Trigonal VHg from first principles

VHg was derived from VAu (P21/m) by replacing Au by Hg, then relaxing it anew from the CuPt type structure.

Method
Structure relaxed by PBEsol in the program GPAW. Also run on that structure: LDA+SOC (VASP). Relaxed separately: the machine-learned potential MACE-MPA-0.

Computing times, on virtual CPUs of a shared AMD EPYC server
Method | k-points | One run
PBEsol (GPAW) | 14×14×14 | 3.8 min on 6 CPUs
LDA+SOC (VASP) | 14×14×14 | not given
r2SCAN (GPAW) | 14×14×14 | 12 min on 8 CPUs
SCAN+rVV10 (VASP) | 14×14×14 | not given
MACE-MPA-0 | n/a | under 1 s on 1 CPU
PBEsol+DMFT (w2dynamics) | 14×14×14 | not given
One run is the wall time to compute the 2-atom cell from scratch, at fixed geometry with those k-points, plus any analysis of its bands, orbitals and charges, which differs between methods. DMFT's k-points and times are for primitive cells, which can have fewer atoms, and one run covers its bands and all the iterations of its loop.

A machine-learned potential finds that this structure, once disturbed, distorts and gains at least 169 meV per atom. The density of states is a broadened average over interpolated bands, and can be 20% or more from the value at the Fermi level itself. Bulk VHg (CuPt type) was computed with parallel spins. At its relaxed geometry under PBEsol, one antiparallel start ends about 60 meV per magnetic atom lower, so the moment, gap and stability given are not the ground state's.

Properties
Property | PBEsol | LDA+SOC | MACE-MPA-0
Formation energy (eV/atom) | 0.432 | n/a | 0.506
Spin moment per atom (μB) | 0.27 | 0.00 | n/a
Volume per atom (Å³) | 16.88 | n/a | 17.66
Bulk modulus (GPa) | n/a | n/a | 103
Density of states at E_F (states/eV per atom) | 1.17 | 1.44 | n/a

It has no band gap in PBEsol, and the states at the Fermi level are mainly V d. r2SCAN in the program GPAW disagrees on the spin moment per atom, giving 1.34 μB. SCAN+rVV10 in the program VASP disagrees on the spin moment per atom, giving 1.33 μB. RPA@PBEsol in the program VASP has no result, as its orbitals don't keep the cell's spin state. Dynamical mean-field theory (PBEsol+DMFT in w2dynamics; U = 4.9 eV and J = 0.64 eV on V d) describes the paramagnet at 600 K. Such results depend on U and J. The paramagnet is a metal whose quasiparticles are damped, so its mass enhancement is rough. It has a mass enhancement of 3.6 and unscreened d moments of up to 1.8 μB.

Stability
At 0 K, MACE-MPA-0 finds it unstable, with imaginary vibration in a supercell of 64 atoms (down to 116i cm⁻¹). In PBEsol another structure, of space group P21/m, lies 201 meV/atom lower.

Structure
The crystal is trigonal, R-3m (No. 166, hexagonal axes), with a = 2.893 Å, c = 13.971 Å. Its sites are V 3a (0, 0, 0); Hg 3b (0, 0, 1/2).